Relaxed structures: Na2AgPbCl6

In Na2AgPbCl6, one Na atom in 8 (site 1 of 2) was replaced by Mg or Ca. All runs used one cell of 40 atoms, in which the atoms and the lattice relaxed.

Na2AgPbCl6 (R3), relaxed in r2SCAN:
{"group": "R3", "cell": {"a": 6.926, "c": 18.87}, "sites": [["Ag", "3a", 0, 0, 0.6965], ["Cl", "9b", 0.0343, 0.3414, 0.7694], ["Cl", "9b", 0.045, 0.6874, 0.2739], ["Na", "3a", 0, 0, 0.0009], ["Na", "3a", 0, 0, 0.5001], ["Pb", "3a", 0, 0, 0.1967]]}

Na2AgPbCl6 (R3), relaxed in PBEsol:
{"group": "R3", "cell": {"a": 6.905, "c": 18.657}, "sites": [["Ag", "3a", 0, 0, 0.3036], ["Cl", "9b", 0.0045, 0.3726, 0.5638], ["Cl", "9b", 0.0256, 0.6404, 0.0583], ["Na", "3a", 0, 0, 0.0008], ["Na", "3a", 0, 0, 0.5022], ["Pb", "3a", 0, 0, 0.8031]]}

Na2AgPbCl6 (R3), relaxed in r2SCAN+SOC:
{"group": "R3", "cell": {"a": 6.924, "c": 18.852}, "sites": [["Ag", "3a", 0, 0, 0.3035], ["Cl", "9b", 0.0082, 0.3681, 0.5638], ["Cl", "9b", 0.0214, 0.7117, 0.3928], ["Na", "3a", 0, 0, 0.4999], ["Na", "3a", 0, 0, 0.9991], ["Pb", "3a", 0, 0, 0.8034]]}

Mg substituting for Na (site 1 of 2) in Na2AgPbCl6 (R3), 1 in 8, relaxed in r2SCAN:
{"group": "R3", "cell": {"a": 13.782, "c": 18.933}, "sites": [["Ag", "3a", 0, 0, 0.3034], ["Ag", "9b", 0.1661, 0.3349, 0.6371], ["Cl", "9b", 0.0145, 0.8442, 0.2315], ["Cl", "9b", 0.0154, 0.347, 0.2296], ["Cl", "9b", 0.0177, 0.1909, 0.7293], ["Cl", "9b", 0.0214, 0.685, 0.7284], ["Cl", "9b", 0.1483, 0.1461, 0.9061], ["Cl", "9b", 0.1547, 0.6719, 0.2293], ["Cl", "9b", 0.1559, 0.0125, 0.3902], ["Cl", "9b", 0.1617, 0.0115, 0.0586], ["Mg", "3a", 0, 0, 0.9897], ["Na", "3a", 0, 0, 0.4976], ["Na", "9b", 0.0026, 0.5017, 0.9961], ["Na", "9b", 0.1661, 0.3335, 0.8342], ["Pb", "3a", 0, 0, 0.7943], ["Pb", "9b", 0.0018, 0.5029, 0.8023]]}

Mg substituting for Na (site 1 of 2) in Na2AgPbCl6 (R3), 1 in 8, relaxed in PBEsol:
{"group": "R3", "cell": {"a": 13.717, "c": 18.77}, "sites": [["Ag", "3a", 0, 0, 0.3037], ["Ag", "9b", 0.1663, 0.3359, 0.6376], ["Cl", "9b", 0.0006, 0.3161, 0.5629], ["Cl", "9b", 0.0168, 0.8482, 0.2315], ["Cl", "9b", 0.0211, 0.1906, 0.7282], ["Cl", "9b", 0.0254, 0.6853, 0.7271], ["Cl", "9b", 0.15, 0.1438, 0.9056], ["Cl", "9b", 0.1501, 0.6697, 0.2293], ["Cl", "9b", 0.1559, 0.0152, 0.3892], ["Cl", "9b", 0.1629, 0.0108, 0.0575], ["Mg", "3a", 0, 0, 0.9899], ["Na", "3a", 0, 0, 0.4996], ["Na", "9b", 0.0024, 0.5021, 0.9975], ["Na", "9b", 0.1663, 0.3343, 0.8361], ["Pb", "3a", 0, 0, 0.7948], ["Pb", "9b", 0.0018, 0.5028, 0.8025]]}

Mg substituting for Na (site 1 of 2) in Na2AgPbCl6 (R3), 1 in 8, relaxed in r2SCAN+SOC:
{"group": "R3", "cell": {"a": 13.776, "c": 18.933}, "sites": [["Ag", "3a", 0, 0, 0.3035], ["Ag", "9b", 0.1664, 0.3353, 0.6371], ["Cl", "9b", 0.0147, 0.8444, 0.2315], ["Cl", "9b", 0.0156, 0.3473, 0.2294], ["Cl", "9b", 0.0181, 0.1902, 0.7289], ["Cl", "9b", 0.0211, 0.6844, 0.7286], ["Cl", "9b", 0.1484, 0.1463, 0.9062], ["Cl", "9b", 0.1543, 0.6718, 0.2292], ["Cl", "9b", 0.1564, 0.0131, 0.3903], ["Cl", "9b", 0.1618, 0.0115, 0.0586], ["Mg", "3a", 0, 0, 0.9898], ["Na", "3a", 0, 0, 0.4976], ["Na", "9b", 0.0026, 0.5015, 0.9962], ["Na", "9b", 0.166, 0.3337, 0.834], ["Pb", "3a", 0, 0, 0.7944], ["Pb", "9b", 0.0017, 0.5031, 0.8026]]}

Ca substituting for Na (site 1 of 2) in Na2AgPbCl6 (R3), 1 in 8, relaxed in r2SCAN:
{"group": "R3", "cell": {"a": 13.877, "c": 19.028}, "sites": [["Ag", "3a", 0, 0, 0.3029], ["Ag", "9b", 0.0022, 0.4997, 0.3033], ["Ca", "3a", 0, 0, 0.9932], ["Cl", "9b", 0.0159, 0.8452, 0.2308], ["Cl", "9b", 0.0169, 0.187, 0.7282], ["Cl", "9b", 0.0171, 0.3472, 0.2301], ["Cl", "9b", 0.0235, 0.6833, 0.7271], ["Cl", "9b", 0.1546, 0.0115, 0.3911], ["Cl", "9b", 0.1576, 0.6716, 0.2314], ["Cl", "9b", 0.1579, 0.15, 0.9003], ["Cl", "9b", 0.1662, 0.488, 0.7279], ["Na", "3a", 0, 0, 0.497], ["Na", "9b", 0.0034, 0.5028, 0.9975], ["Na", "9b", 0.1653, 0.3341, 0.8335], ["Pb", "3a", 0, 0, 0.7932], ["Pb", "9b", 0.1651, 0.8288, 0.1377]]}

Ca substituting for Na (site 1 of 2) in Na2AgPbCl6 (R3), 1 in 8, relaxed in PBEsol:
{"group": "R3", "cell": {"a": 13.81, "c": 18.841}, "sites": [["Ag", "3a", 0, 0, 0.303], ["Ag", "9b", 0.0012, 0.4991, 0.3037], ["Ca", "3a", 0, 0, 0.9943], ["Cl", "9b", 0.0181, 0.8492, 0.2306], ["Cl", "9b", 0.0191, 0.3512, 0.23], ["Cl", "9b", 0.0202, 0.1869, 0.7273], ["Cl", "9b", 0.0271, 0.6839, 0.7259], ["Cl", "9b", 0.1529, 0.6694, 0.2313], ["Cl", "9b", 0.1544, 0.0145, 0.3898], ["Cl", "9b", 0.1585, 0.1469, 0.9004], ["Cl", "9b", 0.1641, 0.4862, 0.7264], ["Na", "3a", 0, 0, 0.4989], ["Na", "9b", 0.0033, 0.5031, 0.9989], ["Na", "9b", 0.1653, 0.3344, 0.8355], ["Pb", "3a", 0, 0, 0.7941], ["Pb", "9b", 0.165, 0.8289, 0.1376]]}

Ca substituting for Na (site 1 of 2) in Na2AgPbCl6 (R3), 1 in 8, relaxed in r2SCAN+SOC:
{"group": "R3", "cell": {"a": 13.868, "c": 19.028}, "sites": [["Ag", "3a", 0, 0, 0.3029], ["Ag", "9b", 0.0019, 0.4998, 0.3034], ["Ca", "3a", 0, 0, 0.9932], ["Cl", "9b", 0.0162, 0.8455, 0.2308], ["Cl", "9b", 0.0172, 0.3474, 0.2299], ["Cl", "9b", 0.0173, 0.1863, 0.7279], ["Cl", "9b", 0.0231, 0.6829, 0.7273], ["Cl", "9b", 0.155, 0.0122, 0.3911], ["Cl", "9b", 0.1573, 0.6717, 0.2313], ["Cl", "9b", 0.1582, 0.1501, 0.9004], ["Cl", "9b", 0.1658, 0.4877, 0.7279], ["Na", "3a", 0, 0, 0.4969], ["Na", "9b", 0.0035, 0.5027, 0.9976], ["Na", "9b", 0.1653, 0.3341, 0.8335], ["Pb", "3a", 0, 0, 0.7933], ["Pb", "9b", 0.165, 0.8287, 0.138]]}
